Relaxed structures: Cd6SSe3Te2

In Cd6SSe3Te2, one Te atom in 6 (site 2 of 2) was replaced by P or Br. All runs used one cell of 36 atoms, in which the atoms and the lattice relaxed.

P substituting for Te (site 2 of 2) in Cd6SSe3Te2 (P3m1), 1 in 6, spin-polarized, relaxed in r2SCAN (VASP):
{"group": "P31m", "cell": {"a": 7.558, "c": 21.615}, "sites": [["Cd", "1a", 0, 0, 0.1509], ["Cd", "1a", 0, 0, 0.5135], ["Cd", "1a", 0, 0, 0.8357], ["Cd", "2b", "1/3", "2/3", 0.1642], ["Cd", "2b", "1/3", "2/3", 0.511], ["Cd", "2b", "1/3", "2/3", 0.8395], ["Cd", "3c", 0, 0.3012, 0.988], ["Cd", "3c", 0, 0.3306, 0.3238], ["Cd", "3c", 0, 0.3355, 0.6753], ["P", "1a", 0, 0, 0.0349], ["S", "3c", 0, 0.3314, 0.8694], ["Se", "1a", 0, 0, 0.7121], ["Se", "2b", "1/3", "2/3", 0.7151], ["Se", "3c", 0, 0.3277, 0.2028], ["Se", "3c", 0, 0.3347, 0.5512], ["Te", "1a", 0, 0, 0.3814], ["Te", "2b", "1/3", "2/3", 0.0335], ["Te", "2b", "1/3", "2/3", 0.3791]]}

P substituting for Te (site 2 of 2) in Cd6SSe3Te2 (P3m1), 1 in 6, spin-polarized, relaxed in PBEsol (GPAW):
{"group": "P31m", "cell": {"a": 7.467, "c": 21.379}, "sites": [["Cd", "1a", 0, 0, 0.151], ["Cd", "1a", 0, 0, 0.5129], ["Cd", "1a", 0, 0, 0.8363], ["Cd", "2b", "1/3", "2/3", 0.1637], ["Cd", "2b", "1/3", "2/3", 0.5106], ["Cd", "2b", "1/3", "2/3", 0.8399], ["Cd", "3c", 0, 0.3022, 0.9883], ["Cd", "3c", 0, 0.3308, 0.3237], ["Cd", "3c", 0, 0.3354, 0.6752], ["P", "1a", 0, 0, 0.0349], ["S", "3c", 0, 0.3315, 0.8697], ["Se", "1a", 0, 0, 0.7125], ["Se", "2b", "1/3", "2/3", 0.7153], ["Se", "3c", 0, 0.3277, 0.2027], ["Se", "3c", 0, 0.3347, 0.5511], ["Te", "1a", 0, 0, 0.3812], ["Te", "2b", "1/3", "2/3", 0.0334], ["Te", "2b", "1/3", "2/3", 0.379]]}

Br substituting for Te (site 2 of 2) in Cd6SSe3Te2 (P3m1), 1 in 6, relaxed in r2SCAN (VASP):
{"group": "P31m", "cell": {"a": 7.65, "c": 21.726}, "sites": [["Br", "1a", 0, 0, 0.0336], ["Cd", "1a", 0, 0, 0.1769], ["Cd", "1a", 0, 0, 0.5121], ["Cd", "1a", 0, 0, 0.8328], ["Cd", "2b", "1/3", "2/3", 0.1708], ["Cd", "2b", "1/3", "2/3", 0.5119], ["Cd", "2b", "1/3", "2/3", 0.8334], ["Cd", "3c", 0, 0.3334, 0.3293], ["Cd", "3c", 0, 0.3336, 0.6724], ["Cd", "3c", 0, 0.3449, 0.9806], ["S", "3c", 0, 0.3311, 0.8659], ["Se", "1a", 0, 0, 0.7105], ["Se", "2b", "1/3", "2/3", 0.7109], ["Se", "3c", 0, 0.3334, 0.5494], ["Se", "3c", 0, 0.3343, 0.2055], ["Te", "1a", 0, 0, 0.38], ["Te", "2b", "1/3", "2/3", 0.038], ["Te", "2b", "1/3", "2/3", 0.38]]}

Br substituting for Te (site 2 of 2) in Cd6SSe3Te2 (P3m1), 1 in 6, relaxed in PBEsol (GPAW):
{"group": "P31m", "cell": {"a": 7.567, "c": 21.403}, "sites": [["Br", "1a", 0, 0, 0.9659], ["Cd", "1a", 0, 0, 0.167], ["Cd", "1a", 0, 0, 0.488], ["Cd", "1a", 0, 0, 0.8234], ["Cd", "2b", "1/3", "2/3", 0.1652], ["Cd", "2b", "1/3", "2/3", 0.4885], ["Cd", "2b", "1/3", "2/3", 0.8301], ["Cd", "3c", 0, 0.6572, 0.0189], ["Cd", "3c", 0, 0.6658, 0.3269], ["Cd", "3c", 0, 0.6669, 0.671], ["S", "3c", 0, 0.6695, 0.1342], ["Se", "1a", 0, 0, 0.2899], ["Se", "2b", "1/3", "2/3", 0.2885], ["Se", "3c", 0, 0.6654, 0.7952], ["Se", "3c", 0, 0.6664, 0.4506], ["Te", "1a", 0, 0, 0.6202], ["Te", "2b", "1/3", "2/3", 0.6205], ["Te", "2b", "1/3", "2/3", 0.9626]]}
